Relaxed structures: AlInGa2Sb4

The amount of Te in AlInGa2Sb4 was varied, by putting it in place of one Sb atom (next to 2 Al, 1 Ga and 1 In) in cells of 32, 16 and 8 atoms. In each cell the atoms and the lattice relaxed.

Te substituting for Sb (next to 2 Al, 1 Ga and 1 In) in AlInGa2Sb4 (Pm), 6.25% Te, relaxed in PBE (VASP):
32
Lattice="-8.9889 0.0047 -6.3534 8.9889 0.0047 -6.3534 0 -8.9571 -6.3468" pbc="T T T"
Sb -2.246 -7.927 -14.235
Sb 2.247 -7.942 -14.2
Ga -4.48 -7.905 -12.701
Ga -0.012 -7.901 -12.702
Ga 4.507 -7.901 -12.702
Al -0.045 -3.294 -12.661
Sb -4.463 -5.584 -11.283
Sb 0.011 -5.603 -11.267
Sb 4.483 -5.603 -11.267
Sb 0.011 -1.105 -11.064
In -6.742 -5.712 -9.609
In -2.237 -5.593 -9.522
In 2.247 -5.596 -9.517
In 6.731 -5.593 -9.522
Ga -2.24 -1.106 -9.524
Ga 2.247 -1.108 -9.519
Sb -2.248 -7.931 -7.882
Te -6.742 -3.257 -7.883
Sb -2.252 -3.248 -7.889
Sb 2.247 -3.25 -7.882
Sb 6.747 -3.248 -7.889
Sb 2.247 -7.923 -7.846
Al -0.001 -3.29 -6.363
Al 4.495 -3.29 -6.363
Ga -0.014 -7.91 -6.348
Al -4.45 -3.298 -6.308
Sb -0.031 -5.588 -4.93
Sb -4.505 -1.109 -4.711
Sb -0.024 -1.124 -4.723
Sb 4.518 -1.124 -4.723
Ga -2.254 -1.111 -3.171
Ga 2.247 -1.008 -3.239

Te substituting for Sb (next to 2 Al, 1 Ga and 1 In) in AlInGa2Sb4 (Pm), 12.5% Te, relaxed in PBE (VASP):
16
Lattice="-4.4919 0.0001 -6.3689 4.4919 0.0001 -6.3689 0 -9.0538 0.0002" pbc="T T T"
Sb -0.04 -5.657 -11.314
Sb -0.034 -1.125 -11.112
In -2.246 -5.663 -9.514
Ga -2.246 -1.116 -9.527
Sb -2.246 -8.022 -7.909
Sb 2.246 -8.031 -7.883
Sb -2.246 -3.286 -7.916
Te 2.246 -3.304 -7.893
Ga -4.474 -7.984 -6.37
Ga -0.018 -7.984 -6.37
Al -4.441 -3.332 -6.316
Al -0.051 -3.332 -6.316
Sb 0.04 -5.658 -4.945
Sb 0.034 -1.125 -4.743
In -2.246 -5.759 -3.261
Ga -2.246 -1.052 -3.247

Te substituting for Sb (next to 2 Al, 1 Ga and 1 In) in AlInGa2Sb4 (Pm), 25% Te, relaxed in PBE (VASP):
8
Lattice="-4.5968 0 0 0 0.005 -6.3407 0 -9.084 0.0071" pbc="T T T"
Al 0 -3.339 -6.276
Sb 0 -5.668 -4.914
Sb 0 -1.131 -4.712
In -2.298 -5.77 -3.213
Ga -2.298 -1.038 -3.226
Sb -2.298 -8.051 -1.479
Te -2.298 -3.301 -1.497
Ga 0 -8.018 -0.016
